Computed properties of InAlSe2 (P-1)

The starting structure is a calculated one from the Alexandria database (agm003034463).

The geometry is from PBEsol (our DFT code, 420 eV cutoff) under symmetry constraints. Single-point runs followed with the hybrid HSE06 (VASP). Values from the machine-learned potential PET-MAD-S 1.6 and r2SCAN (our DFT code) follow a separate relaxation.

Computing times, on virtual CPUs of a shared AMD EPYC server
Method | k-points | One run
PBEsol (our DFT code) | 5×5×4 | 64 s on 1 CPU
r2SCAN (our DFT code) | 5×5×4 | 44 s on 1 CPU
TM (VASP) | 5×5×4 | not given
HSE06 (VASP) | 3×3×2 | not given
PET-MAD-S 1.6 | n/a | under 1 s on 1 CPU
One run is the wall time to compute the 8-atom cell from scratch, at fixed geometry with those k-points, plus any analysis of its bands, orbitals and charges, which differs between methods.

The relaxed crystal lies within 0.1 Å of the higher symmetry C2/m. In a test of crystals so near a higher symmetry, about one in twenty had stopped over 1 meV per atom short of its minimum.

The crystal is triclinic (P-1). Its primitive cell in fractional coordinates:
a, b, c = 6.141, 6.292, 6.854 Å; α, β, γ = 104.26°, 103.23°, 118.24°
Al 0.2537 0.5155 0.0001
Al 0.7463 0.4845 0.9999
Se 0.1521 0.652 0.3073
Se 0.8479 0.348 0.6927
Se 0.3244 0.1666 0.9985
Se 0.6756 0.8334 0.0015
In 0.2094 0.2006 0.4091
In 0.7906 0.7994 0.5909

Al has 4 Se at 2.40 to 2.43 Å.

Property | PBEsol | HSE06 | PET-MAD-S 1.6 | r2SCAN
Band gap (eV) | 0.51 | 0.91 | n/a | 1.03
Formation energy (eV/atom) | −0.631 | n/a | −0.792 | −0.795
Volume per atom (Å³) | 25.85 | n/a | 28.00 | 28.07
Bulk modulus (GPa) | 22 | n/a | 18 | n/a
Harmonic-mean electron mass (m_e) | 0.265 | n/a | n/a | 0.344
Harmonic-mean hole mass (m_e) | 0.32 | n/a | n/a | 0.38
Shear modulus (GPa) | 13 | n/a | 10 | n/a

In PBEsol the gap is indirect; the valence edge is mainly In s and Se p; the conduction edge is mainly In p.

At 0 K, PBEsol finds no imaginary vibration at the zone centre, though r2SCAN finds a vibration that is very soft or unstable.